Relaxed structures: BeSe

In BeSe, one Be atom in 27 was replaced by C, Si or P. All runs used one cell of 54 atoms, in which the atoms and the lattice relaxed.

C substituting for Be in BeSe (F-43m), 1 in 27, relaxed in r2SCAN:
{"group": "F-43m", "cell": {"a": 15.494}, "sites": [["Be", "16e", 0.1667, 0.1667, 0.6667], ["Be", "16e", 0.1667, 0.1667, 0.3333], ["Be", "24f", 0, 0, 0.3334], ["Be", "48h", 0.0003, 0.1667, 0.8333], ["C", "4a", 0, 0, 0], ["Se", "4d", 0.25, 0.25, 0.75], ["Se", "16e", 0.0833, 0.0833, 0.4167], ["Se", "16e", 0.0848, 0.0848, 0.0848], ["Se", "24g", 0.0833, 0.25, 0.25], ["Se", "48h", 0.0834, 0.0834, 0.75]]}

C substituting for Be in BeSe (F-43m), 1 in 27, relaxed in PBEsol:
{"group": "F-43m", "cell": {"a": 15.389}, "sites": [["Be", "16e", 0.1667, 0.1667, 0.6667], ["Be", "16e", 0.1667, 0.1667, 0.3333], ["Be", "24f", 0, 0, 0.3334], ["Be", "48h", 0.0003, 0.1666, 0.8334], ["C", "4a", 0, 0, 0], ["Se", "4d", 0.25, 0.25, 0.75], ["Se", "16e", 0.0833, 0.0833, 0.4167], ["Se", "16e", 0.0842, 0.0842, 0.0842], ["Se", "24g", 0.0833, 0.25, 0.25], ["Se", "48h", 0.0834, 0.0834, 0.75]]}

Si substituting for Be in BeSe (F-43m), 1 in 27, relaxed in r2SCAN:
{"group": "F-43m", "cell": {"a": 15.608}, "sites": [["Be", "16e", 0.1665, 0.1665, 0.3335], ["Be", "16e", 0.1666, 0.1666, 0.6666], ["Be", "24f", 0, 0, 0.3333], ["Be", "48h", 0.0001, 0.1688, 0.1688], ["Se", "4d", 0.25, 0.25, 0.75], ["Se", "16e", 0.0833, 0.0833, 0.4167], ["Se", "16e", 0.0943, 0.0943, 0.0943], ["Se", "24g", 0.0832, 0.25, 0.25], ["Se", "48h", 0.0833, 0.0833, 0.7501], ["Si", "4a", 0, 0, 0]]}

Si substituting for Be in BeSe (F-43m), 1 in 27, relaxed in PBEsol:
{"group": "F-43m", "cell": {"a": 15.5}, "sites": [["Be", "16e", 0.1665, 0.1665, 0.3335], ["Be", "16e", 0.1666, 0.1666, 0.6666], ["Be", "24f", 0, 0, 0.3334], ["Be", "48h", 0.0003, 0.1688, 0.8312], ["Se", "4d", 0.25, 0.25, 0.75], ["Se", "16e", 0.0833, 0.0833, 0.4167], ["Se", "16e", 0.0943, 0.0943, 0.0943], ["Se", "24g", 0.0832, 0.25, 0.25], ["Se", "48h", 0.0833, 0.0833, 0.75], ["Si", "4a", 0, 0, 0]]}

P substituting for Be in BeSe (F-43m), 1 in 27, spin-polarized, relaxed in r2SCAN:
{"group": "F-43m", "cell": {"a": 15.586}, "sites": [["Be", "16e", 0.1665, 0.1665, 0.3335], ["Be", "16e", 0.1666, 0.1666, 0.6666], ["Be", "24f", 0, 0, 0.3333], ["Be", "48h", 0.0004, 0.1687, 0.8313], ["P", "4a", 0, 0, 0], ["Se", "4d", 0.25, 0.25, 0.75], ["Se", "16e", 0.0833, 0.0833, 0.4167], ["Se", "16e", 0.0935, 0.0935, 0.0935], ["Se", "24g", 0.0834, 0.25, 0.25], ["Se", "48h", 0.0833, 0.0833, 0.75]]}

P substituting for Be in BeSe (F-43m), 1 in 27, spin-polarized, relaxed in PBEsol:
{"group": "F-43m", "cell": {"a": 15.478}, "sites": [["Be", "16e", 0.1665, 0.1665, 0.3335], ["Be", "16e", 0.1666, 0.1666, 0.6666], ["Be", "24f", 0, 0, 0.3334], ["Be", "48h", 0.0008, 0.1687, 0.8313], ["P", "4a", 0, 0, 0], ["Se", "4d", 0.25, 0.25, 0.75], ["Se", "16e", 0.0833, 0.0833, 0.4167], ["Se", "16e", 0.0933, 0.0933, 0.0933], ["Se", "24g", 0.0835, 0.25, 0.25], ["Se", "48h", 0.0833, 0.0833, 0.7499]]}
